Relaxed structures: Tl2HgSiSe4

One point defect at a time was put into Tl2HgSiSe4: Si vacancy; Tl vacancy. The perfect cell has 32 atoms. Its lattice was held, and the atoms relaxed.

Tl2HgSiSe4 (I-42m), relaxed in SOGGA (VASP):
{"group": "I-42m", "cell": {"a": 7.849, "c": 6.646}, "sites": [["Hg", "2a", 0, 0, 0], ["Se", "8i", 0.1665, 0.1665, 0.2921], ["Si", "2b", 0, 0, 0.5], ["Tl", "4c", 0, 0.5, 0]]}

A neutral Si vacancy in Tl2HgSiSe4 (I-42m), 32-atom cell, relaxed in r2SCAN (our DFT code):
31
Lattice="8.0807 0 -6.7911 0 8.0807 -6.7911 0 8.0807 6.7911" pbc="T T T"
Se 6.788 9.236 -11.506
Se 6.773 6.589 -8.821
Se 5.555 10.568 -7.881
Tl 4.041 7.647 -6.796
Si 4.041 11.939 -6.796
Tl 8.041 12.494 -6.825
Se 6.4 9.72 -5.813
Se 2.527 10.568 -5.711
Se 5.338 5.114 -5.426
Se 5.261 13.301 -5.437
Se 1.308 6.589 -4.771
Hg 3.435 4.604 -3.72
Tl 3.864 0.226 -3.395
Si 0 7.879 -3.4
Tl 4.218 8.306 -3.406
Hg 4.646 12.685 -3.081
Se 1.294 9.236 -2.086
Se 6.522 6.66 -1.831
Se 2.82 5.221 -1.364
Se 5.382 10.664 -1.414
Se 2.743 13.195 -1.375
Se 1.682 1.639 -0.988
Hg 7.654 8.232 -0.221
Tl 0.04 4.413 0.024
Tl 4.041 7.842 -0.005
Si 4.041 11.863 -0.005
Hg 0.428 8.232 0.212
Se 2.7 10.664 1.404
Se 1.56 6.66 1.822
Tl 0 4.516 3.391
Tl 0 12.031 3.391

A neutral Si vacancy in Tl2HgSiSe4 (I-42m), 32-atom cell, relaxed in PBEsol (our DFT code):
31
Lattice="7.9188 0 -6.6809 0 7.9188 -6.6809 0 7.9188 6.6809" pbc="T T T"
Se 6.648 6.497 -8.608
Se 5.442 10.348 -7.795
Tl 3.96 7.495 -6.686
Si 3.96 11.754 -6.686
Tl 7.917 12.129 -6.716
Se 6.239 9.545 -5.686
Se 2.477 10.348 -5.576
Se 5.247 13.113 -5.372
Se 5.262 5.032 -5.313
Se 1.272 6.497 -4.763
Se 6.616 1.199 -4.68
Hg 3.284 4.575 -3.681
Tl 4.095 8.129 -3.356
Tl 3.824 0.211 -3.334
Si 0 7.792 -3.345
Hg 4.636 12.493 -3.01
Se 1.303 9.118 -2.011
Se 6.321 6.43 -1.758
Se 5.306 10.409 -1.415
Se 2.658 12.951 -1.378
Se 2.673 5.195 -1.319
Se 1.681 1.627 -1.005
Hg 7.58 8.005 -0.251
Tl 0.002 4.211 0.026
Tl 3.96 7.736 -0.005
Si 3.96 11.619 -0.005
Hg 0.339 8.005 0.242
Se 2.614 10.409 1.405
Se 1.599 6.43 1.748
Tl 0 4.342 3.336
Tl 0 11.791 3.336

A neutral Si vacancy in Tl2HgSiSe4 (I-42m), 32-atom cell, relaxed in SOGGA (VASP):
31
Lattice="7.8485 0 -6.6458 0 7.8485 -6.6458 0 7.8485 6.6458" pbc="T T T"
Se 6.585 6.464 -8.554
Se 5.393 10.26 -7.763
Tl 3.925 7.444 -6.651
Si 3.925 11.682 -6.651
Tl 7.827 4.134 -6.625
Se 6.171 9.478 -5.638
Se 2.456 10.26 -5.538
Se 5.23 5.009 -5.276
Se 5.235 13.035 -5.35
Se 6.543 1.228 -4.673
Se 1.264 6.464 -4.748
Hg 3.263 4.514 -3.641
Tl 3.798 0.175 -3.312
Si 0 7.765 -3.328
Tl 4.051 8.023 -3.344
Hg 4.586 12.362 -3.014
Se 1.306 9.077 -1.983
Se 6.24 6.328 -1.732
Se 5.267 10.308 -1.41
Se 2.619 12.858 -1.379
Se 2.614 5.186 -1.306
Se 1.678 1.629 -1.017
Hg 7.547 7.895 -0.251
Tl 3.925 7.7 -0.005
Si 3.925 11.532 -0.005
Tl 0.022 11.983 -0.031
Hg 0.302 7.895 0.242
Se 2.582 10.308 1.4
Se 1.61 6.328 1.722
Tl 0 4.23 3.318
Tl 0 11.702 3.318

A neutral Tl vacancy in Tl2HgSiSe4 (I-42m), 32-atom cell, relaxed in r2SCAN (our DFT code):
{"group": "F222", "cell": {"a": 13.582, "b": 16.161, "c": 16.161}, "sites": [["Hg", "8g", 0, 0, 0.2497], ["Hg", "8h", 0.25, 0.25, 0.0074], ["Se", "16k", 0.1025, 0.1678, 0.0798], ["Se", "16k", 0.1028, 0.1709, 0.5797], ["Se", "16k", 0.1447, 0.0837, 0.8273], ["Se", "16k", 0.1499, 0.0768, 0.3325], ["Si", "8f", 0, 0.2487, 0], ["Si", "8i", 0.25, 0.0032, 0.75], ["Tl", "4b", 0, 0, 0.5], ["Tl", "4c", 0.25, 0.25, 0.25], ["Tl", "4d", 0.25, 0.25, 0.75], ["Tl", "8e", 0.2153, 0, 0], ["Tl", "8j", 0.0002, 0.25, 0.25]]}

A neutral Tl vacancy in Tl2HgSiSe4 (I-42m), 32-atom cell, relaxed in PBEsol (our DFT code):
{"group": "F222", "cell": {"a": 13.362, "b": 15.838, "c": 15.838}, "sites": [["Hg", "8g", 0, 0, 0.2499], ["Hg", "8h", 0.25, 0.25, 0.0061], ["Se", "16k", 0.1039, 0.1688, 0.5819], ["Se", "16k", 0.1039, 0.1653, 0.082], ["Se", "16k", 0.1435, 0.0861, 0.8298], ["Se", "16k", 0.1488, 0.0786, 0.3351], ["Si", "8f", 0, 0.2481, 0], ["Si", "8i", 0.25, 0.0036, 0.75], ["Tl", "4b", 0, 0, 0.5], ["Tl", "4c", 0.25, 0.25, 0.25], ["Tl", "4d", 0.25, 0.25, 0.75], ["Tl", "8e", 0.218, 0, 0], ["Tl", "8j", 0.0007, 0.25, 0.25]]}

A neutral Tl vacancy in Tl2HgSiSe4 (I-42m), 32-atom cell, relaxed in SOGGA (VASP):
{"group": "F222", "cell": {"a": 13.292, "b": 15.697, "c": 15.697}, "sites": [["Hg", "8g", 0, 0, 0.2499], ["Hg", "8h", 0.25, 0.25, 0.0062], ["Se", "16k", 0.1038, 0.1643, 0.0829], ["Se", "16k", 0.1043, 0.1676, 0.5827], ["Se", "16k", 0.1435, 0.0868, 0.831], ["Se", "16k", 0.1485, 0.0797, 0.336], ["Si", "8f", 0, 0.2482, 0], ["Si", "8i", 0.25, 0.0035, 0.75], ["Tl", "4b", 0, 0, 0.5], ["Tl", "4c", 0.25, 0.25, 0.25], ["Tl", "4d", 0.25, 0.25, 0.75], ["Tl", "8e", 0.2212, 0, 0], ["Tl", "8j", 0.0007, 0.25, 0.25]]}
